Computed properties of Mo3Sb2 (R-3m)

This crystal was modelled from V3Sb2 (R-3m) by replacing V by Mo.

VASP relaxed the cell in r2SCAN, with PBE PAW potentials (Mo_sv, Sb), a 500 eV cutoff, Gaussian smearing of 0.1 eV. A copy was also relaxed with PBE (VASP) and the machine-learned potential MACE-MPA-0.

Computing times, on virtual CPUs of a shared server
Method | k-points | One run
r2SCAN (VASP) | 8×8×8 | not given
r2SCAN (GPAW) | 8×8×8 | 17 min on 8 CPUs
PBE (VASP) | 8×8×8 | not given
MACE-MPA-0 | n/a | under 1 s on 1 CPU
One run is the wall time to compute the 10-atom cell from scratch, at fixed geometry with those k-points, plus any analysis of its bands, orbitals and charges, which differs between methods.

The density of states is a broadened average over interpolated bands, and can be 20% or more from the value at the Fermi level itself.

The crystal is trigonal (R-3m). Its primitive cell in extended XYZ format, in Å:
10
Lattice="2.8969 -5.0176 0 2.8969 5.0176 0 -2.8969 1.6725 6.7448" pbc="T T T"
Mo 2.897 -0.102 2.277
Mo 1.537 -2.458 2.277
Mo 1.36 2.56 2.277
Mo 1.537 -0.887 4.467
Mo 0 1.774 4.467
Mo 1.36 4.13 4.467
Sb 0 0 2.17
Sb 2.897 1.673 4.575
Sb 0 0 6.701
Sb 2.897 1.673 0.043

At 0 K, MACE-MPA-0 finds no imaginary vibration in a supercell of 80 atoms. In r2SCAN it is unstable against its elements.

Formation energy (eV/atom): r2SCAN gives 0.112, PBE gives 0.128, MACE-MPA-0 gives 0.165
Volume per atom (Å³): r2SCAN gives 19.61, PBE gives 19.76, MACE-MPA-0 gives 19.21
Bulk modulus (GPa): MACE-MPA-0 gives 94
Density of states at E_F (states/eV per atom): r2SCAN gives 0.66, PBE gives 0.77

It has no band gap in r2SCAN, and the states at the Fermi level are mainly Mo d.